Monoclinic Y3GaSe2 from first principles

Y3GaSe2 was built from Y3GaSe2 (Immm) by rearranging the Ga and Se atoms into a pattern of space group C2/c.

We optimised the atoms and lattice with plane-wave r2SCAN in VASP, keeping the symmetry. For comparison we relaxed it with PBEsol (GPAW) and the machine-learned potential PET-OMat-S.

Computing times, on virtual CPUs of a shared AMD EPYC server
Method | k-points | One run
r2SCAN (VASP) | 5×5×5 | not given
r2SCAN (GPAW) | 5×5×5 | 13 min on 8 CPUs
PBEsol (GPAW) | 5×5×5 | 4.9 min on 6 CPUs
MGGAC (VASP) | 5×5×5 | not given
PET-OMat-S | n/a | under 1 s on 1 CPU
One run is the wall time to compute the 12-atom cell from scratch, at fixed geometry with those k-points, plus any analysis of its bands, orbitals and charges, which differs between methods.

The density of states is a broadened average over interpolated bands, and can be 20% or more from the value at the Fermi level itself.

The crystal is monoclinic (C2/c). Its primitive cell in extended XYZ format, in Å:
12
Lattice="4.1624 5.877 -0.1124 -4.0557 5.8012 0.1095 -1.9144 -2.9385 6.2333" pbc="T T T"
Ga -1.889 -0.019 6.194
Ga -1.945 5.82 2.152
Se 0.08 8.759 0.006
Se 2.163 5.858 1.994
Se 0.139 2.92 4.173
Se -3.973 2.882 4.173
Y -4.009 5.843 0.144
Y 0.009 5.797 0.036
Y 0.165 5.839 4.117
Y 0.111 0 4.118
Y 2.09 2.896 1.968
Y -1.928 2.943 2.077

At 0 K, PET-OMat-S finds no imaginary vibration at the zone centre. In r2SCAN another ordering, of space group Immm, lies 7 meV/atom lower.

Formation energy (eV/atom): r2SCAN gives −1.666, PBEsol gives −1.494, PET-OMat-S gives −1.440
Volume per atom (Å³): r2SCAN gives 24.72, PBEsol gives 23.57, PET-OMat-S gives 24.77
Bulk modulus (GPa): PET-OMat-S gives 62
Density of states within 0.4 eV of E_F (states/eV per atom): r2SCAN gives 0.30, PBEsol gives 0.35

It has no band gap in r2SCAN, and the states at the Fermi level are mainly Y d and Ga p.